Relaxed structures: Pb2SnSeTe2

Films of Pb2SnSeTe2 with (100) faces were cut to different thicknesses. Each has the bulk's composition, and bare surfaces. Indices refer to the conventional cell of the ordered crystal (Imm2). The in-plane lattice was held at the bulk's, and all atoms relaxed.

The (100) surface of Pb2SnSeTe2 (Imm2), 4.4 Å film, relaxed in r2SCAN (VASP):
12
Lattice="6.3693 0 0 0 13.6155 0 0 0 15.2189" pbc="T T F"
Te 3.185 6.7 6.601
Te 3.185 11.367 6.63
Pb 0 2.248 6.663
Pb 0 6.925 6.671
Sn 0 11.252 6.703
Se 3.185 2.354 6.76
Pb 3.185 0.117 8.548
Sn 3.185 4.445 8.516
Se 0 9.162 8.459
Te 0 4.559 8.589
Pb 3.185 9.056 8.556
Te 0 13.508 8.618

The (100) surface of Pb2SnSeTe2 (Imm2), 4.4 Å film, relaxed in PBEsol (VASP):
12
Lattice="6.2839 0 0 0 13.3093 0 0 0 15.2189" pbc="T T F"
Te 3.142 6.561 6.471
Te 3.142 11.09 6.502
Pb 0 2.194 6.747
Se 3.142 2.307 6.665
Pb 0 6.744 6.778
Sn 0 11.032 6.79
Pb 3.142 0.09 8.441
Sn 3.142 4.377 8.429
Pb 3.142 8.848 8.471
Se 0 8.962 8.553
Te 0 4.435 8.717
Te 0 13.216 8.748

The (100) surface of Pb2SnSeTe2 (Imm2), 6.7 Å film, relaxed in r2SCAN (VASP):
18
Lattice="6.3693 0 0 0 13.6155 0 0 0 17.4378" pbc="T T F"
Te 3.185 11.33 6.429
Pb 0 2.233 6.554
Te 3.185 6.581 6.572
Pb 0 7.001 6.707
Sn 0 11.289 6.693
Se 3.185 2.392 6.752
Pb 3.185 0.074 8.719
Sn 3.185 4.366 8.719
Te 0 4.464 8.719
Pb 3.185 9.124 8.719
Se 0 9.269 8.719
Te 0 13.591 8.719
Se 3.185 2.392 10.685
Pb 0 7.001 10.73
Sn 0 11.289 10.745
Pb 0 2.233 10.883
Te 3.185 6.581 10.866
Te 3.185 11.33 11.009

The (100) surface of Pb2SnSeTe2 (Imm2), 6.7 Å film, relaxed in PBEsol (VASP):
18
Lattice="6.2839 0 0 0 13.3093 0 0 0 17.4378" pbc="T T F"
Te 3.142 11.068 6.435
Pb 0 2.193 6.526
Te 3.142 6.436 6.586
Se 3.142 2.324 6.743
Pb 0 6.832 6.711
Sn 0 11.063 6.716
Te 0 0.02 8.719
Pb 3.142 0.057 8.719
Sn 3.142 4.269 8.719
Te 0 4.37 8.719
Pb 3.142 8.889 8.719
Se 0 9.038 8.719
Se 3.142 2.324 10.695
Pb 0 6.832 10.727
Sn 0 11.063 10.721
Pb 0 2.193 10.912
Te 3.142 6.436 10.852
Te 3.142 11.068 11.003

The (100) surface of Pb2SnSeTe2 (Imm2), 8.9 Å film, relaxed in r2SCAN (VASP):
24
Lattice="6.3693 0 0 0 13.6155 0 0 0 19.6567" pbc="T T F"
Te 3.185 6.685 6.374
Te 3.185 11.397 6.415
Pb 0 2.243 6.525
Se 3.185 2.339 6.569
Pb 0 6.942 6.636
Sn 0 11.234 6.694
Sn 3.185 4.441 8.319
Pb 3.185 0.105 8.407
Pb 3.185 9.074 8.393
Te 0 4.525 8.522
Se 0 9.145 8.5
Te 0 13.562 8.549
Te 3.185 6.754 11.108
Te 3.185 11.333 11.135
Se 3.185 2.338 11.157
Pb 0 6.913 11.25
Pb 0 2.267 11.264
Sn 0 11.249 11.338
Pb 3.185 0.134 13.021
Sn 3.185 4.426 12.963
Se 0 9.146 13.088
Pb 3.185 9.051 13.132
Te 0 4.59 13.242
Te 0 13.493 13.283

The (100) surface of Pb2SnSeTe2 (Imm2), 8.9 Å film, relaxed in PBEsol (VASP):
24
Lattice="6.2839 0 0 0 13.3093 0 0 0 19.6567" pbc="T T F"
Te 3.142 6.523 6.391
Te 3.142 11.139 6.393
Pb 0 2.182 6.632
Se 3.142 2.285 6.572
Pb 0 6.806 6.762
Sn 0 10.986 6.811
Pb 3.142 0.093 8.415
Sn 3.142 4.336 8.377
Pb 3.142 8.872 8.41
Te 0 4.426 8.638
Se 0 8.955 8.672
Te 0 13.252 8.698
Se 3.142 2.301 10.985
Te 3.142 6.597 10.959
Te 3.142 11.081 11.019
Pb 0 2.217 11.247
Pb 0 6.748 11.242
Sn 0 10.991 11.28
Sn 3.142 4.332 12.845
Pb 3.142 0.151 12.895
Pb 3.142 8.837 13.025
Se 0 8.94 13.085
Te 0 4.485 13.264
Te 0 13.178 13.266
